Relaxed structures: La2BiSbTe2

In La2BiSbTe2, one Bi atom in 4 was replaced by Mn, W or Pb. All runs used one cell of 24 atoms, in which the atoms and the lattice relaxed.

La2BiSbTe2 (P-4m2), relaxed in r2SCAN+rVV10:
{"group": "P-4m2", "cell": {"a": 4.438, "c": 9.678}, "sites": [["Bi", "1a", 0, 0, 0], ["La", "2g", 0, 0.5, 0.2822], ["Sb", "1b", 0.5, 0.5, 0], ["Te", "2g", 0, 0.5, 0.6279]]}

Mn substituting for Bi in La2BiSbTe2 (P-4m2), 1 in 4, spin-polarized, relaxed in r2SCAN:
{"group": "I-4m2", "cell": {"a": 8.887, "c": 19.477}, "sites": [["Bi", "2b", 0, 0, 0.5], ["Bi", "4f", 0, 0.5, 0.0005], ["La", "8i", 0, 0.253, 0.6379], ["La", "8i", 0, 0.2579, 0.1431], ["Mn", "2a", 0, 0, 0], ["Sb", "8g", 0.234, 0.234, 0], ["Te", "8i", 0, 0.2463, 0.8148], ["Te", "8i", 0, 0.2464, 0.3145]]}

Mn substituting for Bi in La2BiSbTe2 (P-4m2), 1 in 4, spin-polarized, relaxed in PBEsol:
{"group": "I-4m2", "cell": {"a": 8.739, "c": 19.049}, "sites": [["Bi", "2b", 0, 0, 0.5], ["Bi", "4f", 0, 0.5, 0.0007], ["La", "8i", 0, 0.2521, 0.6385], ["La", "8i", 0, 0.2539, 0.1423], ["Mn", "2a", 0, 0, 0], ["Sb", "8g", 0.2331, 0.2331, 0], ["Te", "8i", 0, 0.2472, 0.3149], ["Te", "8i", 0, 0.2476, 0.8148]]}

Mn substituting for Bi in La2BiSbTe2 (P-4m2), 1 in 4, spin-polarized, relaxed in r2SCAN+rVV10:
{"group": "I-4m2", "cell": {"a": 8.846, "c": 19.328}, "sites": [["Bi", "2b", 0, 0, 0.5], ["Bi", "4f", 0, 0.5, 0.0006], ["La", "8i", 0, 0.2528, 0.638], ["La", "8i", 0, 0.2576, 0.1429], ["Mn", "2a", 0, 0, 0], ["Sb", "8g", 0.2345, 0.2345, 0], ["Te", "8i", 0, 0.2463, 0.8149], ["Te", "8i", 0, 0.2464, 0.3146]]}

W substituting for Bi in La2BiSbTe2 (P-4m2), 1 in 4, spin-polarized, relaxed in r2SCAN:
{"group": "I-4m2", "cell": {"a": 8.866, "c": 19.501}, "sites": [["Bi", "2b", 0, 0, 0.5], ["Bi", "4f", 0, 0.5, 0.0002], ["La", "8i", 0, 0.2521, 0.6387], ["La", "8i", 0, 0.2547, 0.1417], ["Sb", "8g", 0.2324, 0.2324, 0], ["Te", "8i", 0, 0.2476, 0.3143], ["Te", "8i", 0, 0.2478, 0.8141], ["W", "2a", 0, 0, 0]]}

W substituting for Bi in La2BiSbTe2 (P-4m2), 1 in 4, spin-polarized, relaxed in PBEsol (doubtful):
{"group": "I-4m2", "cell": {"a": 8.717, "c": 19.085}, "sites": [["Bi", "2b", 0, 0, 0.5], ["Bi", "4f", 0, 0.5, 0.0002], ["La", "8i", 0, 0.247, 0.1403], ["La", "8i", 0, 0.2505, 0.6397], ["Sb", "8g", 0.2324, 0.2324, 0], ["Te", "8i", 0, 0.2496, 0.315], ["Te", "8i", 0, 0.2509, 0.8134], ["W", "2a", 0, 0, 0]]}

W substituting for Bi in La2BiSbTe2 (P-4m2), 1 in 4, spin-polarized, relaxed in r2SCAN+rVV10:
{"group": "I-4m2", "cell": {"a": 8.825, "c": 19.352}, "sites": [["Bi", "2b", 0, 0, 0.5], ["Bi", "4f", 0, 0.5, 0.0003], ["La", "8i", 0, 0.2519, 0.6387], ["La", "8i", 0, 0.2544, 0.1417], ["Sb", "8g", 0.233, 0.233, 0], ["Te", "8i", 0, 0.2476, 0.3142], ["Te", "8i", 0, 0.2478, 0.8141], ["W", "2a", 0, 0, 0]]}

Pb substituting for Bi in La2BiSbTe2 (P-4m2), 1 in 4, relaxed in r2SCAN:
{"group": "I-4m2", "cell": {"a": 8.944, "c": 19.351}, "sites": [["Bi", "2b", 0, 0, 0.5], ["Bi", "4f", 0, 0.5, 0.0002], ["La", "8i", 0, 0.25, 0.6401], ["La", "8i", 0, 0.2523, 0.1415], ["Pb", "2a", 0, 0, 0], ["Sb", "8g", 0.2499, 0.2499, 0.5], ["Te", "8i", 0, 0.2488, 0.314], ["Te", "8i", 0, 0.2491, 0.8158]]}

Pb substituting for Bi in La2BiSbTe2 (P-4m2), 1 in 4, relaxed in PBEsol:
{"group": "I-4m2", "cell": {"a": 8.842, "c": 18.802}, "sites": [["Bi", "2b", 0, 0, 0.5], ["Bi", "4f", 0, 0.5, 0.5], ["La", "8i", 0, 0.2499, 0.6405], ["La", "8i", 0, 0.2517, 0.141], ["Pb", "2a", 0, 0, 0], ["Sb", "8g", 0.2497, 0.2497, 0.5], ["Te", "8i", 0, 0.2487, 0.8172], ["Te", "8i", 0, 0.2488, 0.3153]]}

Pb substituting for Bi in La2BiSbTe2 (P-4m2), 1 in 4, relaxed in r2SCAN+rVV10:
{"group": "I-4m2", "cell": {"a": 8.904, "c": 19.187}, "sites": [["Bi", "2b", 0, 0, 0.5], ["Bi", "4f", 0, 0.5, 0.0001], ["La", "8i", 0, 0.2499, 0.6401], ["La", "8i", 0, 0.2519, 0.1412], ["Pb", "2a", 0, 0, 0], ["Sb", "8g", 0.2499, 0.2499, 0.5], ["Te", "8i", 0, 0.249, 0.3142], ["Te", "8i", 0, 0.2493, 0.816]]}
